Relaxed structures: MoPtS4

A uniaxial stress strained MoPtS4 along [0001]. Positive strain is tensile. Indices refer to the conventional cell of the ordered crystal (P-3m1). The atoms and the rest of the lattice relaxed, so that the only stress is the imposed one.

MoPtS4 (P-3m1), -2% uniaxial strain along [0001], relaxed in PBE+D3(BJ) (GPAW):
{"group": "P-3m1", "cell": {"a": 3.245, "c": 22.668}, "sites": [["Mo", "2d", "1/3", "2/3", 0.1291], ["Pt", "2d", "1/3", "2/3", 0.6154], ["S", "2d", "1/3", "2/3", 0.3155], ["S", "2d", "1/3", "2/3", 0.4513], ["S", "2d", "1/3", "2/3", 0.8033], ["S", "2d", "1/3", "2/3", 0.9385]]}

MoPtS4 (P-3m1), -1% uniaxial strain along [0001], relaxed in PBE+D3(BJ) (GPAW):
{"group": "P-3m1", "cell": {"a": 3.242, "c": 22.899}, "sites": [["Mo", "2d", "1/3", "2/3", 0.1291], ["Pt", "2d", "1/3", "2/3", 0.6148], ["S", "2d", "1/3", "2/3", 0.3163], ["S", "2d", "1/3", "2/3", 0.4512], ["S", "2d", "1/3", "2/3", 0.8039], ["S", "2d", "1/3", "2/3", 0.9379]]}

MoPtS4 (P-3m1), +1% uniaxial strain along [0001], relaxed in PBE+D3(BJ) (GPAW):
{"group": "P-3m1", "cell": {"a": 3.236, "c": 23.362}, "sites": [["Mo", "2d", "1/3", "2/3", 0.1287], ["Pt", "2d", "1/3", "2/3", 0.6137], ["S", "2d", "1/3", "2/3", 0.3178], ["S", "2d", "1/3", "2/3", 0.4507], ["S", "2d", "1/3", "2/3", 0.8054], ["S", "2d", "1/3", "2/3", 0.9372]]}

MoPtS4 (P-3m1), +2% uniaxial strain along [0001], relaxed in PBE+D3(BJ) (GPAW):
{"group": "P-3m1", "cell": {"a": 3.233, "c": 23.593}, "sites": [["Mo", "2d", "1/3", "2/3", 0.1285], ["Pt", "2d", "1/3", "2/3", 0.6132], ["S", "2d", "1/3", "2/3", 0.3186], ["S", "2d", "1/3", "2/3", 0.4504], ["S", "2d", "1/3", "2/3", 0.8062], ["S", "2d", "1/3", "2/3", 0.9368]]}

MoPtS4 (P-3m1), +2% uniaxial strain along [0001], other dimensions held, relaxed in PBE+D3(BJ) (GPAW):
{"group": "P-3m1", "cell": {"a": 3.238, "c": 23.593}, "sites": [["Mo", "2d", "1/3", "2/3", 0.1286], ["Pt", "2d", "1/3", "2/3", 0.6132], ["S", "2d", "1/3", "2/3", 0.3187], ["S", "2d", "1/3", "2/3", 0.4503], ["S", "2d", "1/3", "2/3", 0.8061], ["S", "2d", "1/3", "2/3", 0.9366]]}
